Relaxed structures: MnCuZn2

Films of MnCuZn2 with (110) faces were cut to different thicknesses. Each has the bulk's composition, and bare surfaces. The in-plane lattice was held at the bulk's, and all atoms relaxed.

The (110) surface of MnCuZn2 (P4/mmm), 3.8 Å film, spin-polarized, relaxed in PBE (GPAW):
8
Lattice="7.1846 0 0 0 3.8363 0 0 0 14.9174" pbc="T T F"
Zn 1.887 0 6.483
Zn 5.298 0 6.483
Mn 0 1.918 6.513
Cu 3.592 1.918 6.509
Mn 0 0 8.404
Cu 3.592 0 8.409
Zn 1.887 1.918 8.434
Zn 5.298 1.918 8.434

The (110) surface of MnCuZn2 (P4/mmm), 5.8 Å film, spin-polarized, relaxed in PBE (GPAW):
12
Lattice="7.1846 0 0 0 3.8363 0 0 0 16.8348" pbc="T T F"
Zn 1.857 0 6.466
Zn 5.327 0 6.466
Mn 0 1.918 6.573
Cu 3.592 1.918 6.581
Mn 0 0 8.417
Cu 3.592 0 8.417
Zn 1.834 1.918 8.417
Zn 5.351 1.918 8.417
Mn 0 1.918 10.262
Cu 3.592 1.918 10.254
Zn 1.857 0 10.368
Zn 5.327 0 10.368

The (110) surface of MnCuZn2 (P4/mmm), 7.7 Å film, spin-polarized, relaxed in PBE (GPAW):
16
Lattice="7.1846 0 0 0 3.8363 0 0 0 18.7522" pbc="T T F"
Zn 1.867 0 6.469
Zn 5.317 0 6.469
Mn 0 1.918 6.502
Cu 3.592 1.918 6.605
Mn 0 0 8.408
Zn 1.806 1.918 8.424
Zn 5.379 1.918 8.424
Cu 3.592 0 8.453
Zn 1.806 0 10.328
Zn 5.379 0 10.328
Mn 0 1.918 10.344
Cu 3.592 1.918 10.299
Cu 3.592 0 12.148
Mn 0 0 12.251
Zn 1.867 1.918 12.284
Zn 5.317 1.918 12.284
